Relaxed structures: NiCu6

Films of NiCu6 with (100) faces were cut to different thicknesses. Each has the bulk's composition, and bare surfaces. Indices refer to the conventional cell of the ordered crystal (C2/m). On the cubic axes of the simpler crystal in which Ni and Cu aren't told apart, (100) is of the type {221}. The in-plane lattice was held at the bulk's, and all atoms relaxed.

The (100) surface of NiCu6 (C2/m), 4.1 Å film, relaxed in r2SCAN (VASP):
7
Lattice="2.5274 0 0 0 7.5266 0 0 0 16.5203" pbc="T T F"
Cu 1.264 0.827 6.617
Cu 0 2.902 7.132
Cu 1.264 5.079 7.556
Ni 0 7.119 8.26
Cu 1.264 1.632 8.964
Cu 0 3.81 9.388
Cu 1.264 5.884 9.903

The (100) surface of NiCu6 (C2/m), 4.1 Å film, relaxed in PBEsol (VASP):
7
Lattice="2.5164 0 0 0 7.5091 0 0 0 16.5203" pbc="T T F"
Cu 1.258 0.831 6.622
Cu 0 2.9 7.133
Cu 1.258 5.068 7.556
Ni 0 7.102 8.26
Cu 1.258 1.627 8.964
Cu 0 3.796 9.387
Cu 1.258 5.864 9.898

The (100) surface of NiCu6 (C2/m), 8.3 Å film, relaxed in r2SCAN (VASP):
14
Lattice="2.5274 0 0 0 7.5266 0 0 0 20.6602" pbc="T T F"
Cu 1.264 0.818 6.605
Cu 0 2.929 7.082
Cu 1.264 5.051 7.623
Ni 0 7.073 8.25
Cu 1.264 1.646 8.88
Cu 0 3.778 9.425
Cu 1.264 5.89 10.01
Cu 0 0.413 10.65
Cu 1.264 2.525 11.235
Cu 0 4.658 11.78
Ni 1.264 6.757 12.41
Cu 0 1.252 13.037
Cu 1.264 3.375 13.578
Cu 0 5.485 14.055

The (100) surface of NiCu6 (C2/m), 8.3 Å film, relaxed in PBEsol (VASP):
14
Lattice="2.5164 0 0 0 7.5091 0 0 0 20.6602" pbc="T T F"
Cu 1.258 0.822 6.616
Cu 0 2.926 7.096
Cu 1.258 5.043 7.632
Ni 0 7.061 8.257
Cu 1.258 1.644 8.887
Cu 0 3.77 9.429
Cu 1.258 5.876 10.011
Cu 0 0.412 10.649
Cu 1.258 2.518 11.231
Cu 0 4.645 11.773
Ni 1.258 6.737 12.403
Cu 0 1.246 13.028
Cu 1.258 3.363 13.565
Cu 0 5.467 14.044

The (100) surface of NiCu6 (C2/m), 12.4 Å film, relaxed in r2SCAN (VASP):
21
Lattice="2.5274 0 0 0 7.5266 0 0 0 24.8002" pbc="T T F"
Cu 1.264 0.809 6.601
Cu 0 2.928 7.066
Cu 1.264 5.06 7.603
Ni 0 7.072 8.256
Cu 1.264 1.648 8.869
Cu 0 3.793 9.401
Cu 1.264 5.882 10.019
Cu 0 0.414 10.644
Cu 1.264 2.54 11.205
Cu 0 4.642 11.801
Ni 1.264 6.711 12.4
Cu 0 1.254 13
Cu 1.264 3.355 13.595
Cu 0 5.481 14.156
Cu 1.264 0.014 14.781
Cu 0 2.103 15.399
Cu 1.264 4.248 15.932
Ni 0 6.351 16.544
Cu 1.264 0.836 17.197
Cu 0 2.968 17.734
Cu 1.264 5.087 18.199

The (100) surface of NiCu6 (C2/m), 12.4 Å film, relaxed in PBEsol (VASP):
21
Lattice="2.5164 0 0 0 7.5091 0 0 0 24.8002" pbc="T T F"
Cu 1.258 0.8 6.616
Cu 0 2.914 7.083
Cu 1.258 5.042 7.619
Ni 0 7.052 8.268
Cu 1.258 1.641 8.879
Cu 0 3.78 9.412
Cu 1.258 5.863 10.028
Cu 0 0.411 10.649
Cu 1.258 2.533 11.208
Cu 0 4.629 11.805
Ni 1.258 6.695 12.4
Cu 0 1.253 12.995
Cu 1.258 3.349 13.592
Cu 0 5.471 14.151
Cu 1.258 0.019 14.772
Cu 0 2.102 15.389
Cu 1.258 4.241 15.921
Ni 0 6.339 16.532
Cu 1.258 0.84 17.181
Cu 0 2.967 17.718
Cu 1.258 5.082 18.185
